Relaxed structures: Lu2Pd2Pb

Films of Lu2Pd2Pb with (100) faces were cut to different thicknesses. Each has the bulk's composition, and bare surfaces. The in-plane lattice was held at the bulk's, and all atoms relaxed.

Lu2Pd2Pb (P4/mbm), relaxed in r2SCAN (VASP):
{"group": "P4/mbm", "cell": {"a": 7.716, "c": 3.595}, "sites": [["Lu", "4h", 0.1699, 0.6699, 0.5], ["Pb", "2a", 0, 0, 0], ["Pd", "4g", 0.1262, 0.3738, 0]]}

The (100) surface of Lu2Pd2Pb (P4/mbm), 3.8 Å film, relaxed in r2SCAN (VASP):
5
Lattice="7.7161 0 0 0 3.5954 0 0 0 15.6011" pbc="T T F"
Pd 2.897 0 6.701
Lu 5.171 1.798 6.832
Pb 0 0 7.801
Lu 2.545 1.798 8.769
Pd 4.819 0 8.9

The (100) surface of Lu2Pd2Pb (P4/mbm), 3.8 Å film, relaxed in PBEsol (GPAW):
5
Lattice="7.6649 0 0 0 3.5478 0 0 0 15.6011" pbc="T T F"
Pd 2.823 0 6.773
Lu 5.099 1.774 6.774
Pb 0 0 7.801
Pd 4.841 0 8.828
Lu 2.566 1.774 8.827

The (100) surface of Lu2Pd2Pb (P4/mbm), 7.7 Å film, relaxed in r2SCAN (VASP):
10
Lattice="7.7161 0 0 0 3.5954 0 0 0 19.4357" pbc="T T F"
Pd 2.922 0 6.806
Lu 5.148 1.798 6.779
Pb 0.04 0 7.597
Pd 4.803 0 8.882
Lu 2.518 1.798 9.037
Lu 6.376 1.798 10.399
Pd 0.945 0 10.553
Pb 3.898 0 11.839
Pd 6.78 0 12.629
Lu 1.29 1.798 12.657

The (100) surface of Lu2Pd2Pb (P4/mbm), 7.7 Å film, relaxed in PBEsol (GPAW):
10
Lattice="7.6649 0 0 0 3.5478 0 0 0 19.4357" pbc="T T F"
Pd 2.877 0 6.845
Lu 5.097 1.774 6.765
Pb 0.05 0 7.616
Pd 4.783 0 8.868
Lu 2.523 1.774 9.062
Lu 6.355 1.774 10.374
Pd 0.95 0 10.567
Pb 3.882 0 11.82
Pd 6.709 0 12.591
Lu 1.265 1.774 12.671

The (100) surface of Lu2Pd2Pb (P4/mbm), 11.5 Å film, relaxed in r2SCAN (VASP):
15
Lattice="7.7161 0 0 0 3.5954 0 0 0 23.2702" pbc="T T F"
Lu 5.119 1.798 6.737
Pd 2.885 0 6.807
Pb 0.041 0 7.638
Pd 4.827 0 8.794
Lu 2.531 1.798 9.069
Lu 6.389 1.798 10.378
Pd 0.93 0 10.595
Pb 3.858 0 11.635
Pd 6.786 0 12.675
Lu 1.328 1.798 12.892
Lu 5.185 1.798 14.201
Pd 2.889 0 14.476
Pb 7.675 0 15.632
Pd 4.831 0 16.464
Lu 2.597 1.798 16.533

The (100) surface of Lu2Pd2Pb (P4/mbm), 11.5 Å film, relaxed in PBEsol (GPAW):
15
Lattice="7.6649 0 0 0 3.5478 0 0 0 23.2702" pbc="T T F"
Lu 5.078 1.774 6.749
Pd 2.848 0 6.858
Pb 0.046 0 7.685
Pd 4.803 0 8.805
Lu 2.528 1.774 9.098
Lu 6.342 1.774 10.391
Pd 0.924 0 10.603
Pb 3.832 0 11.635
Pd 6.741 0 12.667
Lu 1.323 1.774 12.879
Lu 5.137 1.774 14.172
Pd 2.861 0 14.465
Pb 7.619 0 15.585
Pd 4.817 0 16.413
Lu 2.587 1.774 16.521
